Crystal record: HgZnBiCl (P3m1)

This crystal was modelled from CdZnAsI (P3m1; itself made from ZnTe by substitution) by replacing Cd by Hg, then replacing As by Bi, then replacing I by Cl.

How was it computed?
We optimised the atoms and lattice with plane-wave PBE in ABINIT, keeping the symmetry. For comparison we relaxed it with the machine-learned potential PET-OMat-S and LDA (GPAW).

Computing times, on virtual CPUs of a shared server
Method | k-points | One run
PBE (ABINIT) | 9×9×5 | 2.3 min on 8 CPUs
LDA (GPAW) | 9×9×5 | not given
LAK (VASP) | 9×9×5 | not given
PET-OMat-S | n/a | under 1 s on 1 CPU
One run is the wall time to compute the 4-atom cell from scratch, at fixed geometry with those k-points, plus any analysis of its bands, orbitals and charges, which differs between methods.

A machine-learned potential finds that this structure, once disturbed, distorts and gains at least 13 meV per atom. The density of states is a broadened average over interpolated bands, and can be 20% or more from the value at the Fermi level itself. The Fermi velocity is from interpolated bands, which at times puts it 10 to 20% too low.

Where are the atoms?
The crystal is trigonal (P3m1). Its primitive cell in POSCAR format:
HgZnBiCl
1.0
4.6761 0 0
-2.338 4.0496 0
0 0 7.1925
Zn Bi Hg Cl
1 1 1 1
Direct
0.3333 0.6667 0.9777
0.6667 0.3333 0.9204
0.6667 0.3333 0.5288
0.3333 0.6667 0.3231

What is known of its stability?
At 0 K, PET-OMat-S finds a vibration that is very soft or unstable.

What does the calculation predict?
Property | PBE | PET-OMat-S | LDA
Formation energy (eV/atom) | −0.208 | −0.258 | n/a
Volume per atom (Å³) | 34.05 | 34.08 | 29.58
Density of states at E_F (states/eV per atom) | 0.24 | n/a | 0.22
Mean Fermi velocity (10⁵ m/s) | 4.1 | n/a | 5.0

It has no band gap in PBE.